Relaxed structures: Nb5Pd

In Nb5Pd, every Nb atom was replaced by Mo or Hf. Each began in the structure of Nb5Pd, and the atoms and the lattice relaxed within its symmetry.

Nb5Pd (Cmmm), relaxed in PBEsol (GPAW):
{"group": "Cmmm", "cell": {"a": 4.608, "b": 13.398, "c": 3.288}, "sites": [["Nb", "2a", 0, 0, 0], ["Nb", "4i", 0, 0.3312, 0], ["Nb", "4j", 0, 0.1632, 0.5], ["Pd", "2c", 0, 0.5, 0.5]]}

Nb5Pd (Cmmm), relaxed in optPBE-vdW (VASP):
{"group": "Cmmm", "cell": {"a": 4.678, "b": 13.584, "c": 3.333}, "sites": [["Nb", "2a", 0, 0, 0], ["Nb", "4i", 0, 0.3309, 0], ["Nb", "4j", 0, 0.1635, 0.5], ["Pd", "2c", 0, 0.5, 0.5]]}

Mo5Pd (Cmmm), unstable to distortion according to a learned potential, relaxed in r2SCAN (VASP):
{"group": "Cmmm", "cell": {"a": 4.397, "b": 13.138, "c": 3.234}, "sites": [["Mo", "2a", 0, 0, 0], ["Mo", "4i", 0, 0.329, 0], ["Mo", "4j", 0, 0.161, 0.5], ["Pd", "2c", 0, 0.5, 0.5]]}

Mo5Pd (Cmmm), unstable to distortion according to a learned potential, relaxed in PBEsol (GPAW):
{"group": "Cmmm", "cell": {"a": 4.353, "b": 13.0, "c": 3.225}, "sites": [["Mo", "2a", 0, 0, 0], ["Mo", "4i", 0, 0.3289, 0], ["Mo", "4j", 0, 0.1607, 0.5], ["Pd", "2c", 0, 0.5, 0.5]]}

Mo5Pd (Cmmm), unstable to distortion according to a learned potential, relaxed in optPBE-vdW (VASP):
{"group": "Cmmm", "cell": {"a": 4.42, "b": 13.204, "c": 3.259}, "sites": [["Mo", "2a", 0, 0, 0], ["Mo", "4i", 0, 0.3285, 0], ["Mo", "4j", 0, 0.1609, 0.5], ["Pd", "2c", 0, 0.5, 0.5]]}

Hf5Pd (Cmmm), relaxed in PBEsol (GPAW):
{"group": "Cmmm", "cell": {"a": 4.894, "b": 14.983, "c": 3.297}, "sites": [["Hf", "2a", 0, 0, 0], ["Hf", "4i", 0, 0.3504, 0], ["Hf", "4j", 0, 0.1788, 0.5], ["Pd", "2c", 0, 0.5, 0.5]]}

Hf5Pd (Cmmm), relaxed in optPBE-vdW (VASP):
{"group": "Cmmm", "cell": {"a": 4.966, "b": 15.224, "c": 3.324}, "sites": [["Hf", "2a", 0, 0, 0], ["Hf", "4i", 0, 0.3511, 0], ["Hf", "4j", 0, 0.18, 0.5], ["Pd", "2c", 0, 0.5, 0.5]]}

Mo5Pd (Cmmm), held on the lattice of Nb5Pd, relaxed in r2SCAN (VASP):
{"group": "Cmmm", "cell": {"a": 4.656, "b": 13.494, "c": 3.318}, "sites": [["Mo", "2a", 0, 0, 0], ["Mo", "4i", 0, 0.3276, 0], ["Mo", "4j", 0, 0.1626, 0.5], ["Pd", "2c", 0, 0.5, 0.5]]}

Mo5Pd (Cmmm), held on the lattice of Nb5Pd, relaxed in PBEsol (GPAW):
{"group": "Cmmm", "cell": {"a": 4.608, "b": 13.399, "c": 3.287}, "sites": [["Mo", "2a", 0, 0, 0], ["Mo", "4i", 0, 0.3274, 0], ["Mo", "4j", 0, 0.1622, 0.5], ["Pd", "2c", 0, 0.5, 0.5]]}

Mo5Pd (Cmmm), held on the lattice of Nb5Pd, relaxed in optPBE-vdW (VASP):
{"group": "Cmmm", "cell": {"a": 4.678, "b": 13.583, "c": 3.333}, "sites": [["Mo", "2a", 0, 0, 0], ["Mo", "4i", 0, 0.3267, 0], ["Mo", "4j", 0, 0.1624, 0.5], ["Pd", "2c", 0, 0.5, 0.5]]}
